Relaxed structures: ScGa3

In ScGa3, every Ga atom was replaced by Al, In or Pt. Each began in the structure of ScGa3, and the atoms and the lattice relaxed within its symmetry.

ScGa3 (Pm-3m), relaxed in WC (Quantum ESPRESSO):
{"group": "Pm-3m", "cell": {"a": 4.056}, "sites": [["Ga", "3c", 0, 0.5, 0.5], ["Sc", "1a", 0, 0, 0]]}

ScGa3 (Pm-3m), relaxed in optB88-vdW (CP2K):
{"group": "Pm-3m", "cell": {"a": 4.136}, "sites": [["Ga", "3c", 0, 0.5, 0.5], ["Sc", "1a", 0, 0, 0]]}

ScAl3 (Pm-3m), relaxed in WC (Quantum ESPRESSO):
{"group": "Pm-3m", "cell": {"a": 4.071}, "sites": [["Al", "3c", 0, 0.5, 0.5], ["Sc", "1a", 0, 0, 0]]}

ScIn3 (Pm-3m), relaxed in WC (Quantum ESPRESSO):
{"group": "Pm-3m", "cell": {"a": 4.454}, "sites": [["In", "3c", 0, 0.5, 0.5], ["Sc", "1a", 0, 0, 0]]}

ScIn3 (Pm-3m), relaxed in optB88-vdW (CP2K):
{"group": "Pm-3m", "cell": {"a": 4.546}, "sites": [["In", "3c", 0, 0.5, 0.5], ["Sc", "1a", 0, 0, 0]]}

ScPt3 (Pm-3m), relaxed in WC (Quantum ESPRESSO):
{"group": "Pm-3m", "cell": {"a": 3.959}, "sites": [["Pt", "3c", 0, 0.5, 0.5], ["Sc", "1a", 0, 0, 0]]}

ScAl3 (Pm-3m), held on the lattice of ScGa3, relaxed in WC (Quantum ESPRESSO):
{"group": "Pm-3m", "cell": {"a": 4.056}, "sites": [["Al", "3c", 0, 0.5, 0.5], ["Sc", "1a", 0, 0, 0]]}

ScAl3 (Pm-3m), held on the lattice of ScGa3, relaxed in optB88-vdW (CP2K):
{"group": "Pm-3m", "cell": {"a": 4.136}, "sites": [["Al", "3c", 0, 0.5, 0.5], ["Sc", "1a", 0, 0, 0]]}
